NaFe5Ta4O18 (Cm)

The starting structure is that of NaBi5Ta4O18 (Cm), with Bi replaced by Fe.

Method
VASP relaxed the atoms and the lattice in PBE+U, with PBE PAW potentials (O, Na_pv, Fe_pv, Ta_pv), a 520 eV cutoff, Gaussian smearing of 0.05 eV, U = 5.3 eV on Fe d and 5×4×5 k-points along the computed cell's own vectors. r2SCAN was run once at that geometry, with no U, from the same starting spins. The spins are collinear and spin–orbit coupling is left out, so no moment has an orbital part. An atom's moment is the part within a sphere round it, so the atoms' moments needn't add up to the cell's. In a test, such moments on V to Ni lay typically 0.2 to 0.4 μB from measured ordered moments. In a test, a search of spin orders like the one below ended with antiparallel spins for three in four known antiferromagnets, and with parallel ones for seven in eight ferromagnets.

Computing times, on virtual CPUs of a shared Intel Xeon server
Method | k-points | Work | Runs | Total CPU time
PBE+U (VASP) | 5×4×5 | 1 cell of 28 atoms, relaxed | 14 | 17 h
r2SCAN (VASP) | 5×4×5 | 1 cell of 28 atoms, fixed geometry | 1 | 3.1 h
A total includes any relaxation, mostly from another method's geometry, and further runs for band edges, spin states, other properties or references, whose cells and meshes can differ.

The PBE+U formation energy is against the pure elements, each relaxed by the same method but with no U on Fe. It includes the fitted corrections of Wang et al. (2021) that the Materials Project uses: −0.687 eV for each O and −2.256 eV for each Fe. In a test on known compounds, such values lay typically 0.05 eV per atom from measured enthalpies, and over 0.18 in one case of ten. It doesn't show whether the crystal is stable against other compounds.

Results
Net spin moment of the 28-atom cell: PBE+U gives 5.00 μB, r2SCAN gives 5.00 μB
Formation energy: PBE+U gives −2.455 eV/atom
Volume: PBE+U gives 11.22 Å³ per atom

In PBE+U the state given has antiparallel spins that don't cancel, and a gap at the computed k-points. Its spins started with sizes of 5 μB on Fe. The crystal was first relaxed from a start with parallel spins, and two other patterns of signs were then tried at that geometry. The lower lay 69 meV per atom of Fe below the first state, so it was relaxed in its turn and is the one given. The first had parallel spins, with a net moment of 25.00 μB for this cell. An order that wasn't tried may lie lower. The relaxation kept the symmetry of the atoms and their starting spins. Any distortions of under 0.02 Å were then averaged out.

Structure
The crystal is monoclinic, Cm (No. 8), with a = 5.043 Å, b = 23.026 Å, c = 5.413 Å, β = 90.4°. These and the sites are of the conventional cell, and the computed one has 28 atoms.

Element | Site | Position | Spin moment in PBE+U (μB) | Spin moment in r2SCAN (μB)
O | 4b | 0.0665, 0.1146, 0.1150 | −0.02 | −0.03
O | 4b | 0.4253, 0.3986, 0.6008 | 0.02 | 0.02
O | 4b | 0.4391, 0.2683, 0.3037 | −0.06 | −0.08
O | 4b | 0.0581, 0.2238, 0.7931 | 0.10 | 0.12
O | 4b | 0.0400, 0.4411, 0.1865 | 0.07 | 0.09
O | 4b | 0.4352, 0.0569, 0.7246 | 0.07 | 0.09
O | 2a | 0.9165, 0, 0.8975 | 0.14 | 0.19
O | 2a | 0.1575, 0, 0.3505 | 0.09 | 0.11
O | 4b | 0.0801, 0.3355, 0.9222 | 0.01 | 0.01
O | 4b | 0.4286, 0.1600, 0.4323 | 0.00 | 0.01
Na | 2a | 0.7425, 0, 0.4806 | 0.00 | 0.00
Fe | 2a | 0.2891, 0, 0.9862 | 4.26 | 4.08
Fe | 4b | 0.2510, 0.2056, 0.1032 | −4.26 | −4.06
Fe | 4b | 0.2097, 0.2866, 0.5943 | 4.24 | 4.03
Ta | 4b | 0.2571, 0.4069, 0.9257 | 0.00 | −0.01
Ta | 4b | 0.2566, 0.0874, 0.4317 | 0.02 | 0.02